Relaxed structures: PdNi

In PdNi, the spins of the Ni atoms were started parallel, alternating in sign from one plane of Ni to the next, or absent. The atoms, the lattice and the sizes of the moments relaxed in each state.

PdNi (P-6m2), spins ferromagnetic, relaxed in PBE (VASP):
{"group": "P-6m2", "cell": {"a": 2.706, "c": 4.225}, "sites": [["Ni", "1a", 0, 0, 0], ["Pd", "1d", "1/3", "2/3", 0.5]]}

PdNi (P-6m2), spins alternating (0001) planes, relaxed in PBE (VASP):
{"group": "P-6m2", "cell": {"a": 2.686, "c": 4.294}, "sites": [["Ni", "1a", 0, 0, 0], ["Pd", "1d", "1/3", "2/3", 0.5]]}

PdNi (started in P-6m2), spins alternating (10-10) planes, relaxed in PBE (VASP):
{"group": "Amm2", "cell": {"a": 4.231, "b": 2.688, "c": 4.71}, "sites": [["Ni", "2a", 0, 0, 0.0013], ["Pd", "2b", 0.5, 0, 0.332]]}

PdNi (started in P-6m2), spins alternating (10-11) planes, relaxed in PBE (VASP):
{"group": "Amm2", "cell": {"a": 4.211, "b": 2.686, "c": 4.74}, "sites": [["Ni", "2a", 0, 0, 0.0055], ["Pd", "2b", 0.5, 0, 0.3278]]}

PdNi (P-6m2), no spin, relaxed in PBE (VASP):
{"group": "P-6m2", "cell": {"a": 2.694, "c": 4.243}, "sites": [["Ni", "1a", 0, 0, 0], ["Pd", "1d", "1/3", "2/3", 0.5]]}
